Relaxed structures: YLuSc2O6

One point defect at a time was put into YLuSc2O6: Sc vacancy (site 2 of 2); Y vacancy; Lu vacancy. The perfect cell has 40 atoms. Its lattice was held, and the atoms relaxed.

YLuSc2O6 (R3), relaxed in HSE06:
{"group": "R3", "cell": {"a": 5.52, "c": 14.415}, "sites": [["Lu", "3a", 0, 0, 0.3607], ["O", "9b", 0.0232, 0.3846, 0.4138], ["O", "9b", 0.0247, 0.6324, 0.9143], ["Sc", "3a", 0, 0, 0.1451], ["Sc", "3a", 0, 0, 0.6463], ["Y", "3a", 0, 0, 0.8636]]}

A neutral Sc vacancy (site 2 of 2) in YLuSc2O6 (R3), 40-atom cell, spin-polarized, relaxed in HSE06:
{"group": "R3", "cell": {"a": 11.039, "c": 14.415}, "sites": [["Lu", "3a", 0, 0, 0.6409], ["Lu", "9b", 0.1636, 0.8293, 0.9691], ["O", "9b", 0.0102, 0.8452, 0.2452], ["O", "9b", 0.011, 0.6918, 0.0817], ["O", "9b", 0.0124, 0.3197, 0.5879], ["O", "9b", 0.0152, 0.8262, 0.5824], ["O", "9b", 0.016, 0.205, 0.088], ["O", "9b", 0.0212, 0.1547, 0.7543], ["O", "9b", 0.1559, 0.4574, 0.0838], ["O", "9b", 0.1782, 0.1495, 0.9207], ["Sc", "3a", 0, 0, 0.8573], ["Sc", "9b", 0.1643, 0.3337, 0.6873], ["Sc", "9b", 0.1656, 0.8318, 0.1922], ["Y", "3a", 0, 0, 0.1578], ["Y", "9b", 0.1673, 0.8266, 0.4709]]}

A neutral Sc vacancy (site 2 of 2) in YLuSc2O6 (R3), 40-atom cell, spin-polarized, relaxed in PBEsol:
{"group": "R3", "cell": {"a": 10.999, "c": 14.308}, "sites": [["Lu", "3a", 0, 0, 0.641], ["Lu", "9b", 0.167, 0.8292, 0.9707], ["O", "9b", 0.012, 0.8468, 0.2463], ["O", "9b", 0.0121, 0.359, 0.2543], ["O", "9b", 0.0125, 0.694, 0.0825], ["O", "9b", 0.0136, 0.1985, 0.0878], ["O", "9b", 0.015, 0.8259, 0.5834], ["O", "9b", 0.0217, 0.1549, 0.7539], ["O", "9b", 0.1569, 0.4581, 0.0843], ["O", "9b", 0.1788, 0.1526, 0.9205], ["Sc", "3a", 0, 0, 0.8586], ["Sc", "9b", 0.1664, 0.3341, 0.6867], ["Sc", "9b", 0.1682, 0.3366, 0.1911], ["Y", "3a", 0, 0, 0.1558], ["Y", "9b", 0.1677, 0.8292, 0.4686]]}

A neutral Sc vacancy (site 2 of 2) in YLuSc2O6 (R3), 40-atom cell, spin-polarized, relaxed in r2SCAN:
{"group": "R3", "cell": {"a": 11.047, "c": 14.405}, "sites": [["Lu", "3a", 0, 0, 0.6411], ["Lu", "9b", 0.1649, 0.8292, 0.9699], ["O", "9b", 0.0109, 0.8456, 0.2464], ["O", "9b", 0.0113, 0.6931, 0.082], ["O", "9b", 0.0125, 0.3584, 0.2544], ["O", "9b", 0.015, 0.8266, 0.5828], ["O", "9b", 0.0151, 0.2022, 0.088], ["O", "9b", 0.0214, 0.1548, 0.7538], ["O", "9b", 0.1571, 0.4578, 0.0838], ["O", "9b", 0.1784, 0.1514, 0.9205], ["Sc", "3a", 0, 0, 0.8579], ["Sc", "9b", 0.1652, 0.3338, 0.6868], ["Sc", "9b", 0.1666, 0.8317, 0.1921], ["Y", "3a", 0, 0, 0.1575], ["Y", "9b", 0.1672, 0.8276, 0.4694]]}

A neutral Sc vacancy (site 2 of 2) in YLuSc2O6 (R3), 40-atom cell, spin-polarized, relaxed in r2SCAN+D3(BJ):
{"group": "R3", "cell": {"a": 11.028, "c": 14.341}, "sites": [["Lu", "3a", 0, 0, 0.6407], ["Lu", "9b", 0.1651, 0.8293, 0.9695], ["O", "9b", 0.0113, 0.6937, 0.0824], ["O", "9b", 0.0116, 0.8464, 0.2474], ["O", "9b", 0.0126, 0.3207, 0.5876], ["O", "9b", 0.0151, 0.8265, 0.5829], ["O", "9b", 0.0151, 0.2023, 0.0881], ["O", "9b", 0.0215, 0.1549, 0.7539], ["O", "9b", 0.1587, 0.4593, 0.0836], ["O", "9b", 0.1786, 0.1515, 0.9204], ["Sc", "3a", 0, 0, 0.858], ["Sc", "9b", 0.1654, 0.334, 0.6868], ["Sc", "9b", 0.1664, 0.8316, 0.1921], ["Y", "3a", 0, 0, 0.1574], ["Y", "9b", 0.1671, 0.8278, 0.4687]]}

A neutral Y vacancy in YLuSc2O6 (R3), 40-atom cell, spin-polarized, relaxed in HSE06:
{"group": "R3", "cell": {"a": 11.039, "c": 14.415}, "sites": [["Lu", "3a", 0, 0, 0.6387], ["Lu", "9b", 0.1646, 0.8311, 0.9694], ["O", "9b", 0.0078, 0.6969, 0.088], ["O", "9b", 0.0118, 0.32, 0.5849], ["O", "9b", 0.0138, 0.8225, 0.5847], ["O", "9b", 0.0151, 0.2205, 0.0863], ["O", "9b", 0.0164, 0.1533, 0.7511], ["O", "9b", 0.0227, 0.8532, 0.2676], ["O", "9b", 0.1795, 0.1515, 0.9193], ["O", "9b", 0.1795, 0.4776, 0.0858], ["Sc", "3a", 0, 0, 0.3382], ["Sc", "3a", 0, 0, 0.8556], ["Sc", "9b", 0.0041, 0.5062, 0.8579], ["Sc", "9b", 0.005, 0.5064, 0.3496], ["Y", "9b", 0.002, 0.4992, 0.1329]]}

A neutral Y vacancy in YLuSc2O6 (R3), 40-atom cell, spin-polarized, relaxed in PBEsol:
{"group": "R3", "cell": {"a": 10.999, "c": 14.308}, "sites": [["Lu", "3a", 0, 0, 0.6353], ["Lu", "9b", 0.0039, 0.504, 0.6383], ["O", "9b", 0.0081, 0.6984, 0.088], ["O", "9b", 0.0116, 0.3571, 0.2506], ["O", "9b", 0.0137, 0.1511, 0.7497], ["O", "9b", 0.0141, 0.8222, 0.5839], ["O", "9b", 0.0162, 0.227, 0.0851], ["O", "9b", 0.0218, 0.8502, 0.2698], ["O", "9b", 0.1783, 0.0361, 0.4225], ["O", "9b", 0.1801, 0.1529, 0.9178], ["Sc", "3a", 0, 0, 0.3389], ["Sc", "3a", 0, 0, 0.8538], ["Sc", "9b", 0.0026, 0.5014, 0.3515], ["Sc", "9b", 0.0072, 0.5061, 0.8565], ["Y", "9b", 0.0045, 0.5007, 0.1318]]}

A neutral Y vacancy in YLuSc2O6 (R3), 40-atom cell, spin-polarized, relaxed in r2SCAN:
{"group": "R3", "cell": {"a": 11.047, "c": 14.405}, "sites": [["Lu", "3a", 0, 0, 0.6381], ["Lu", "9b", 0.0018, 0.5029, 0.6368], ["O", "9b", 0.0078, 0.6971, 0.0879], ["O", "9b", 0.0113, 0.3206, 0.5849], ["O", "9b", 0.0138, 0.8231, 0.5845], ["O", "9b", 0.016, 0.1527, 0.7511], ["O", "9b", 0.0165, 0.2243, 0.0856], ["O", "9b", 0.0209, 0.8515, 0.2675], ["O", "9b", 0.1796, 0.1521, 0.9191], ["O", "9b", 0.1831, 0.4808, 0.0862], ["Sc", "3a", 0, 0, 0.3373], ["Sc", "3a", 0, 0, 0.8556], ["Sc", "9b", 0.0043, 0.5046, 0.3506], ["Sc", "9b", 0.0053, 0.5066, 0.8577], ["Y", "9b", 0.0023, 0.4994, 0.1326]]}

A neutral Y vacancy in YLuSc2O6 (R3), 40-atom cell, spin-polarized, relaxed in r2SCAN+D3(BJ):
{"group": "R3", "cell": {"a": 11.028, "c": 14.341}, "sites": [["Lu", "3a", 0, 0, 0.6377], ["Lu", "9b", 0.0016, 0.5027, 0.6364], ["O", "9b", 0.0079, 0.6975, 0.0881], ["O", "9b", 0.0114, 0.3206, 0.585], ["O", "9b", 0.0138, 0.823, 0.5845], ["O", "9b", 0.0162, 0.1528, 0.7511], ["O", "9b", 0.0162, 0.2229, 0.0857], ["O", "9b", 0.0214, 0.8517, 0.268], ["O", "9b", 0.1797, 0.1522, 0.919], ["O", "9b", 0.1834, 0.4809, 0.0863], ["Sc", "3a", 0, 0, 0.3382], ["Sc", "3a", 0, 0, 0.8556], ["Sc", "9b", 0.0039, 0.5045, 0.3505], ["Sc", "9b", 0.0053, 0.5065, 0.8577], ["Y", "9b", 0.0025, 0.4997, 0.1319]]}

A neutral Lu vacancy in YLuSc2O6 (R3), 40-atom cell, spin-polarized, relaxed in HSE06:
{"group": "R3", "cell": {"a": 11.039, "c": 14.415}, "sites": [["Lu", "9b", 0.0016, 0.504, 0.6364], ["O", "9b", 0.0071, 0.3152, 0.5889], ["O", "9b", 0.0121, 0.6968, 0.0843], ["O", "9b", 0.0139, 0.86, 0.2524], ["O", "9b", 0.0146, 0.7945, 0.5868], ["O", "9b", 0.0151, 0.1948, 0.0841], ["O", "9b", 0.0254, 0.1684, 0.7656], ["O", "9b", 0.1766, 0.698, 0.5855], ["O", "9b", 0.1797, 0.0319, 0.4201], ["Sc", "3a", 0, 0, 0.3552], ["Sc", "3a", 0, 0, 0.8389], ["Sc", "9b", 0.0028, 0.4963, 0.3566], ["Sc", "9b", 0.0057, 0.4983, 0.8509], ["Y", "3a", 0, 0, 0.1364], ["Y", "9b", 0.1667, 0.3351, 0.4654]]}

A neutral Lu vacancy in YLuSc2O6 (R3), 40-atom cell, spin-polarized, relaxed in PBEsol:
{"group": "R3", "cell": {"a": 10.999, "c": 14.308}, "sites": [["Lu", "9b", 0.0029, 0.5044, 0.6362], ["O", "9b", 0.0075, 0.3157, 0.5888], ["O", "9b", 0.0111, 0.8592, 0.2516], ["O", "9b", 0.0123, 0.6973, 0.0839], ["O", "9b", 0.0152, 0.1962, 0.0835], ["O", "9b", 0.0157, 0.7894, 0.5858], ["O", "9b", 0.0254, 0.1693, 0.767], ["O", "9b", 0.1788, 0.1487, 0.9214], ["O", "9b", 0.1803, 0.033, 0.419], ["Sc", "3a", 0, 0, 0.3533], ["Sc", "3a", 0, 0, 0.8404], ["Sc", "9b", 0.0038, 0.5006, 0.853], ["Sc", "9b", 0.0053, 0.4988, 0.3552], ["Y", "3a", 0, 0, 0.1327], ["Y", "9b", 0.0018, 0.5005, 0.1329]]}

A neutral Lu vacancy in YLuSc2O6 (R3), 40-atom cell, spin-polarized, relaxed in r2SCAN:
{"group": "R3", "cell": {"a": 11.047, "c": 14.405}, "sites": [["Lu", "9b", 0.0018, 0.5044, 0.6368], ["O", "9b", 0.0069, 0.3163, 0.589], ["O", "9b", 0.0118, 0.6976, 0.0843], ["O", "9b", 0.0127, 0.8593, 0.2528], ["O", "9b", 0.0154, 0.1953, 0.0838], ["O", "9b", 0.0154, 0.7921, 0.5865], ["O", "9b", 0.0249, 0.1681, 0.7653], ["O", "9b", 0.1783, 0.6968, 0.5857], ["O", "9b", 0.18, 0.033, 0.4202], ["Sc", "3a", 0, 0, 0.3549], ["Sc", "3a", 0, 0, 0.8386], ["Sc", "9b", 0.0037, 0.4968, 0.3561], ["Sc", "9b", 0.0053, 0.4992, 0.8521], ["Y", "3a", 0, 0, 0.1352], ["Y", "9b", 0.1664, 0.3334, 0.4648]]}

A neutral Lu vacancy in YLuSc2O6 (R3), 40-atom cell, spin-polarized, relaxed in r2SCAN+D3(BJ):
{"group": "R3", "cell": {"a": 11.028, "c": 14.341}, "sites": [["Lu", "9b", 0.002, 0.5043, 0.6362], ["O", "9b", 0.0069, 0.3161, 0.5892], ["O", "9b", 0.0119, 0.6977, 0.0843], ["O", "9b", 0.0129, 0.8593, 0.2528], ["O", "9b", 0.0152, 0.7933, 0.5866], ["O", "9b", 0.0153, 0.1955, 0.0839], ["O", "9b", 0.0255, 0.1683, 0.7657], ["O", "9b", 0.1788, 0.6971, 0.5859], ["O", "9b", 0.18, 0.033, 0.4201], ["Sc", "3a", 0, 0, 0.355], ["Sc", "3a", 0, 0, 0.8394], ["Sc", "9b", 0.0036, 0.4967, 0.3562], ["Sc", "9b", 0.005, 0.4989, 0.852], ["Y", "3a", 0, 0, 0.1348], ["Y", "9b", 0.1665, 0.3337, 0.4643]]}
